Orthorhombic WCrCo from first principles

This crystal was built from WCrFe (Imma) by replacing Fe by Co.

How was it computed?
VASP relaxed the cell in r2SCAN, with PBE PAW potentials (Cr, Co, W_sv), a 500 eV cutoff, Gaussian smearing of 0.1 eV. That geometry also served for RPA@r2SCAN (VASP). A copy was also relaxed with the machine-learned potential PET-OMat-S.

Computing times, on virtual CPUs of a shared AMD EPYC server
Method | k-points | One run
r2SCAN (VASP) | 11×11×11 | 3.4 min on 6 CPUs
RPA@r2SCAN (VASP) | n/a | 64 min on 16 CPUs
PET-OMat-S | n/a | under 1 s on 1 CPU
One run is the wall time to compute the 6-atom cell from scratch, at fixed geometry with those k-points, plus any analysis of its bands, orbitals and charges, which differs between methods. The RPA's time for a cell covers about twenty starts of its program, on the primitive cell and several k-meshes, which count as one run.

The properties listed below are for a state with no moment on Co or Cr. The RPA's numerical error is about 5 meV per atom in a crystal with a clear gap and 15 in one without, or at times three times that, so it doesn't resolve smaller differences. Its formation energies count from magnetic elements whose own energies can be 0.1 to 0.2 eV per atom off. The density of states is a broadened average over interpolated bands, and can be 20% or more from the value at the Fermi level itself.

What does the calculation predict?
Property | Method and value
Formation energy (eV/atom) | r2SCAN gives 0.185, RPA@r2SCAN gives 0.066, PET-OMat-S gives 0.003
Volume per atom (Å³) | r2SCAN gives 12.23, PET-OMat-S gives 12.53
Bulk modulus (GPa) | PET-OMat-S gives 257
Density of states at E_F (states/eV per atom) | r2SCAN gives 0.95

It has no band gap in r2SCAN, and the states at the Fermi level are mainly Co d and Cr d.

What is known of its stability?
At 0 K, PET-OMat-S finds no imaginary vibration in a supercell of 48 atoms. In r2SCAN it is unstable against its elements.

Where are the atoms?
data_WCrCo
_symmetry_space_group_name_H-M 'Imma'
_symmetry_Int_Tables_number 74
_cell_length_a 4.594
_cell_length_b 4.795
_cell_length_c 6.665
_cell_angle_alpha 90
_cell_angle_beta 90
_cell_angle_gamma 90
loop_
_atom_site_label
_atom_site_fract_x
_atom_site_fract_y
_atom_site_fract_z
Cr1 0.25 0.25 0.25
Co1 0 0 0
W1 0 0.25 0.6274